Computed properties of LuCo2Ni (P4/mmm)

This crystal was derived from YPt2Ni (P4/mmm) by replacing Y by Lu, then replacing Pt by Co.

PBEsol: plane-wave DFT (GPAW), gave the structure
PET-OMat-S: machine-learned potential, relaxed for itself
mTASK: meta-GGA DFT (VASP), at the PBEsol geometry
r2SCAN: meta-GGA DFT (VASP), relaxed for itself

Computing times, on virtual CPUs of a shared Intel Xeon server
Method | k-points | One run
PBEsol (GPAW) | 9×9×9 | 2.2 min on 6 CPUs
mTASK (VASP) | 9×9×9 | not given
r2SCAN (VASP) | 9×9×9 | not given
PET-OMat-S | n/a | under 1 s on 1 CPU
PBEsol+DMFT (w2dynamics) | 14×14×14 | not given
One run is the wall time to compute the 4-atom cell from scratch, at fixed geometry with those k-points, plus any analysis of its bands, orbitals and charges, which differs between methods. DMFT's k-points and times are for primitive cells, which can have fewer atoms, and one run covers its bands and all the iterations of its loop.

The Fermi velocity is from interpolated bands, which at times puts it 10 to 20% too low. mTASK is a more strongly nonlocal form of the meta-GGA TASK, made for the gaps of low-dimensional materials. The density of states is a broadened average over interpolated bands, and can be 20% or more from the value at the Fermi level itself. The spins were started parallel, and another order may lie lower.

The crystal is tetragonal (P4/mmm). Its primitive cell in extended XYZ format, in Å:
4
Lattice="3.6972 0 0 0 3.6972 0 0 0 3.872" pbc="T T T"
Ni 1.849 1.849 0
Lu 0 0 0
Co 0 1.849 1.936
Co 1.849 0 1.936

At 0 K, PET-OMat-S finds it unstable, with imaginary vibration in a supercell of 32 atoms (down to 63i cm⁻¹).

Formation energy (eV/atom): PBEsol gives −0.039, PET-OMat-S gives −0.096, r2SCAN gives −0.071
Spin moment per atom (μB): PBEsol gives 0.64, mTASK gives 0.66, r2SCAN gives 0.68
Volume per atom (Å³): PBEsol gives 13.23, PET-OMat-S gives 13.75, r2SCAN gives 13.94
Bulk modulus (GPa): PET-OMat-S gives 125
Density of states at E_F (states/eV per atom): PBEsol gives 1.15, mTASK gives 0.56, r2SCAN gives 0.39
Mean Fermi velocity (10⁵ m/s): PBEsol gives 2.3, mTASK gives 3.4, r2SCAN gives 4.0

It has no band gap in PBEsol, and the states at the Fermi level are mainly Co d. Dynamical mean-field theory (PBEsol+DMFT in w2dynamics; U = 7.3 eV and J = 0.88 eV on Co d; U = 8.5 eV and J = 0.93 eV on Ni d; no 4f states) describes the paramagnet at 600 K. Such results depend on U and J. The paramagnet is a Fermi liquid. It has a mass enhancement of 2.4 and unscreened d moments of up to 0.8 μB.